Relaxed structures: Zr2Ir3PtSi4

One point defect at a time was put into Zr2Ir3PtSi4: Zr vacancy; Pt-on-Ir antisite (5-fold site); Zr interstitial. The perfect cell has 30 atoms. Its lattice was held, and the atoms relaxed.

Zr2Ir3PtSi4 (P-4m2), relaxed in r2SCAN+D3(BJ)-ATM:
{"group": "P-4m2", "cell": {"a": 3.955, "c": 10.015}, "sites": [["Ir", "1a", 0, 0, 0], ["Ir", "2g", 0, 0.5, 0.3699], ["Pt", "1b", 0.5, 0.5, 0], ["Si", "1c", 0.5, 0.5, 0.5], ["Si", "1d", 0, 0, 0.5], ["Si", "2g", 0, 0.5, 0.1414], ["Zr", "2g", 0, 0.5, 0.753]]}

A neutral Zr vacancy in Zr2Ir3PtSi4 (P-4m2), 30-atom cell, relaxed in r2SCAN:
29
Lattice="3.9662 3.9662 0 -3.9662 7.9324 0 0 0 10.0312" pbc="T T T"
Pt -1.983 5.949 0
Pt 1.973 5.948 0.001
Pt -1.973 9.916 0.001
Si -1.968 3.956 1.396
Si 1.983 3.966 1.391
Si -1.999 7.942 1.396
Zr -0.016 5.955 2.545
Zr 0.016 9.91 2.545
Ir -1.966 3.948 3.71
Ir 1.983 3.966 3.714
Ir -2.001 7.951 3.71
Si 1.961 1.999 5.021
Si 0.016 3.945 5.027
Si 3.95 3.988 5.027
Si -1.983 5.949 5.016
Si 2.005 5.933 5.021
Si 0 7.932 5.013
Ir -0.003 5.955 6.321
Ir 0.003 9.91 6.321
Ir 0 1.983 6.378
Zr 1.983 3.966 7.402
Zr -1.955 7.911 7.498
Zr 1.955 7.953 7.498
Si -0.001 5.941 8.626
Si 0.001 9.923 8.626
Si 0 1.983 8.673
Ir 0.004 3.987 10.021
Ir 0 7.932 10.02
Ir -0.004 11.878 10.021

A neutral Zr vacancy in Zr2Ir3PtSi4 (P-4m2), 30-atom cell, relaxed in PBEsol:
29
Lattice="3.9617 3.9617 0 -3.9617 7.9234 0 0 0 9.9438" pbc="T T T"
Pt -1.981 5.943 0.001
Si -1.963 3.95 1.386
Si 1.981 3.962 1.38
Si -1.998 7.935 1.386
Zr -0.028 5.962 2.53
Zr 0.028 9.885 2.53
Ir -1.953 3.931 3.684
Ir 1.981 3.962 3.684
Ir -2.009 7.954 3.684
Si 1.961 2.003 4.988
Si 0.022 3.942 4.991
Si 3.94 3.982 4.991
Si -1.981 5.943 4.956
Si 2.001 5.92 4.988
Si 0 7.923 4.956
Ir -0.01 5.953 6.249
Ir 0.01 9.894 6.249
Ir 0 1.981 6.321
Zr 1.981 3.962 7.351
Zr -1.957 7.909 7.431
Zr 1.957 7.938 7.431
Si -0.003 5.939 8.541
Si 0.003 9.908 8.541
Si 0 1.981 8.601
Ir 0.003 3.987 9.93
Pt 1.965 5.942 9.943
Ir 0 7.923 9.935
Pt -1.965 9.905 9.943
Ir -0.003 11.86 9.93

A neutral Pt-on-Ir antisite (5-fold site) in Zr2Ir3PtSi4 (P-4m2), 30-atom cell, relaxed in r2SCAN:
30
Lattice="3.9662 3.9662 0 -3.9662 7.9324 0 0 0 10.0312" pbc="T T T"
Ir -0.001 3.972 0.007
Pt 1.977 5.951 0.005
Pt -1.977 9.914 0.005
Ir 0.001 11.893 0.007
Si 1.983 3.966 1.423
Si -1.978 7.927 1.422
Si 1.978 7.937 1.422
Zr 0 1.983 2.437
Zr -0.009 5.959 2.482
Zr 0.009 9.906 2.482
Ir -1.978 3.962 3.718
Ir 1.983 3.966 3.715
Ir -1.988 7.937 3.718
Si 0 3.97 4.999
Si -1.983 5.949 5.02
Si 1.98 5.949 4.997
Si 0 7.932 5.019
Si -1.98 9.916 4.997
Si 0 11.895 4.999
Ir 0.011 5.939 6.311
Ir -0.011 9.925 6.311
Pt 0 1.983 6.361
Zr -1.969 7.92 7.543
Zr 1.969 7.945 7.543
Zr 1.983 3.966 7.569
Si -0.002 5.949 8.607
Si 0.002 9.916 8.607
Si 0 1.983 8.662
Pt -1.983 5.949 10.026
Ir 0 7.932 10.026

A neutral Pt-on-Ir antisite (5-fold site) in Zr2Ir3PtSi4 (P-4m2), 30-atom cell, relaxed in PBEsol:
30
Lattice="3.9617 3.9617 0 -3.9617 7.9234 0 0 0 9.9438" pbc="T T T"
Ir -0.001 3.967 0.008
Pt 1.974 5.944 0.006
Pt -1.974 9.903 0.006
Ir 0.001 11.879 0.008
Si 1.981 3.962 1.41
Si -1.975 7.918 1.406
Si 1.975 7.929 1.406
Zr 0 1.981 2.455
Zr -0.008 5.951 2.493
Zr 0.008 9.896 2.493
Ir -1.976 3.958 3.692
Ir 1.981 3.962 3.693
Ir -1.985 7.927 3.692
Si 0 3.964 4.957
Si -1.981 5.943 4.975
Si 1.98 5.943 4.956
Si -3.961 7.922 4.957
Si 0 7.923 4.974
Si -1.98 9.904 4.956
Ir 0.01 5.934 6.248
Ir -0.01 9.913 6.248
Pt 0 1.981 6.298
Zr -1.967 7.911 7.442
Zr 1.967 7.935 7.442
Zr 1.981 3.962 7.464
Si -0.001 5.942 8.534
Si 0.001 9.905 8.534
Si 0 1.981 8.588
Pt -1.981 5.943 9.936
Ir 0 7.923 9.937

A neutral Zr interstitial in Zr2Ir3PtSi4 (P-4m2), 30-atom cell, relaxed in r2SCAN:
31
Lattice="3.9662 3.9662 0 -3.9662 7.9324 0 0 0 10.0312" pbc="T T T"
Ir -0.032 3.956 0.084
Pt -1.969 5.958 0.103
Pt 1.986 6.009 0.13
Ir 0.021 7.963 0.171
Si 2.054 3.918 1.224
Si -2.052 7.991 1.395
Si -1.969 3.992 1.589
Zr -0.044 1.987 2.444
Zr 0.025 9.88 2.398
Zr -0.145 6.07 2.451
Ir 1.845 3.932 3.435
Ir -2.034 7.917 3.675
Ir -2.011 4.084 3.879
Si 1.664 5.877 4.549
Si -1.754 9.971 4.631
Si -0.167 11.725 4.603
Si 0.068 4.079 4.966
Si -0.105 7.959 5.109
Si -1.914 6.09 5.231
Ir -0.931 2.441 6.292
Ir -0.086 10.009 6.382
Ir 0.22 5.954 6.452
Zr -2.968 8.824 6.546
Zr 1.846 3.942 7.633
Zr -2.058 4.236 7.73
Zr -1.402 7.642 7.897
Si -0.185 2.134 8.583
Si 0.054 9.987 8.659
Si 0.141 5.853 8.767
Ir 0.017 0.082 9.857
Pt 1.969 1.983 9.878

A neutral Zr interstitial in Zr2Ir3PtSi4 (P-4m2), 30-atom cell, relaxed in PBEsol:
31
Lattice="3.9617 3.9617 0 -3.9617 7.9234 0 0 0 9.9438" pbc="T T T"
Ir 0.013 3.923 0.099
Pt -1.932 5.945 0.059
Pt 2.035 5.993 0.163
Ir 0.069 7.933 0.27
Si 2.119 3.839 1.17
Si -2.054 7.989 1.422
Si -1.912 4.034 1.572
Zr -0.059 1.913 2.404
Zr -0.172 6.15 2.455
Zr -0.036 9.869 2.482
Ir 1.735 3.915 3.361
Ir -2.156 7.954 3.742
Ir -2.027 4.173 3.846
Si 1.715 5.926 4.412
Si 3.599 3.978 4.661
Si 1.611 2.132 4.815
Si 0.007 4.197 4.943
Si -0.129 7.911 4.982
Si -1.934 6.127 5.286
Ir -0.728 2.28 6.088
Ir -0.331 9.967 6.111
Ir 0.365 5.988 6.39
Zr -2.982 8.412 6.789
Zr 1.841 3.839 7.5
Zr -1.941 4.258 7.519
Zr -1.066 7.722 7.854
Si 0.202 10.079 8.411
Si -0.193 2.132 8.475
Si 0.224 5.793 8.71
Pt -1.9 9.872 9.703
Ir 0.073 0.074 9.769

A neutral Zr interstitial in Zr2Ir3PtSi4 (P-4m2), 30-atom cell, relaxed in r2SCAN+D3(BJ)-ATM:
31
Lattice="3.9547 3.9547 0 -3.9547 7.9094 0 0 0 10.0148" pbc="T T T"
Ir -0.031 3.943 0.086
Pt -1.961 5.94 0.103
Pt 1.982 5.991 0.13
Ir 0.023 7.94 0.171
Si 2.052 3.905 1.221
Si -2.045 7.97 1.394
Si -1.963 3.981 1.588
Zr -0.045 1.979 2.439
Zr -0.144 6.053 2.447
Zr 0.022 9.856 2.395
Ir 1.834 3.921 3.425
Ir -2.033 7.895 3.669
Ir -2.008 4.078 3.871
Si 1.658 5.863 4.537
Si 3.78 3.793 4.601
Si -1.757 9.946 4.626
Si 0.066 4.067 4.959
Si -0.108 7.935 5.102
Si -1.907 6.075 5.227
Ir -0.928 2.427 6.28
Ir 0.223 5.934 6.444
Ir -0.088 9.982 6.371
Zr -2.952 8.792 6.538
Zr 1.843 3.924 7.618
Zr -2.051 4.223 7.716
Zr -1.396 7.62 7.885
Si -0.183 2.126 8.565
Si 0.058 9.957 8.642
Si 0.143 5.834 8.752
Ir 0.019 0.081 9.842
Pt 1.966 1.977 9.86
